Relaxed structures: PdNiSi2

Films of PdNiSi2 with (010) faces were cut to different thicknesses. Each has the bulk's composition, and bare surfaces. Indices refer to the conventional cell of the ordered crystal (Pmn21). The in-plane lattice was held at the bulk's, and all atoms relaxed.

The (010) surface of PdNiSi2 (Pmn21), 5.3 Å film, relaxed in LDA (GPAW):
8
Lattice="5.7747 0 0 0 3.3771 0 0 0 17.4685" pbc="T T F"
Si 0.574 1.689 6.623
Pd 3.943 1.689 7.312
Ni 1.746 0 7.535
Si 5.286 0 8.312
Si 2.399 1.689 9.156
Ni 4.633 1.689 9.933
Pd 1.056 0 10.156
Si 3.462 0 10.846

The (010) surface of PdNiSi2 (Pmn21), 10.7 Å film, relaxed in LDA (GPAW):
16
Lattice="5.7747 0 0 0 3.3771 0 0 0 22.8057" pbc="T T F"
Si 0.6 1.689 6.674
Pd 3.981 1.689 7.279
Ni 1.746 0 7.579
Si 5.232 0 8.309
Si 2.51 1.689 9.101
Pd 1.025 0 10.108
Ni 4.654 1.689 10.079
Si 3.351 0 10.961
Si 0.463 1.689 11.845
Ni 1.767 0 12.727
Pd 3.913 1.689 12.698
Si 5.397 0 13.705
Si 2.345 1.689 14.497
Ni 4.633 1.689 15.227
Pd 1.094 0 15.527
Si 3.487 0 16.132

The (010) surface of PdNiSi2 (Pmn21), 16.0 Å film, relaxed in LDA (GPAW):
24
Lattice="5.7747 0 0 0 3.3771 0 0 0 28.143" pbc="T T F"
Si 0.623 1.689 6.665
Pd 3.999 1.689 7.299
Ni 1.77 0 7.574
Si 5.266 0 8.307
Si 2.495 1.689 9.089
Pd 1.026 0 10.126
Ni 4.651 1.689 10.077
Si 3.348 0 10.957
Si 0.47 1.689 11.827
Pd 3.931 1.689 12.692
Ni 1.754 0 12.768
Si 5.315 0 13.697
Si 2.427 1.689 14.446
Ni 4.642 1.689 15.374
Pd 1.044 0 15.451
Si 3.358 0 16.316
Si 0.461 1.689 17.186
Pd 3.913 1.689 18.017
Ni 1.764 0 18.066
Si 5.382 0 19.054
Si 2.378 1.689 19.836
Ni 4.657 1.689 20.569
Pd 1.112 0 20.843
Si 3.51 0 21.478
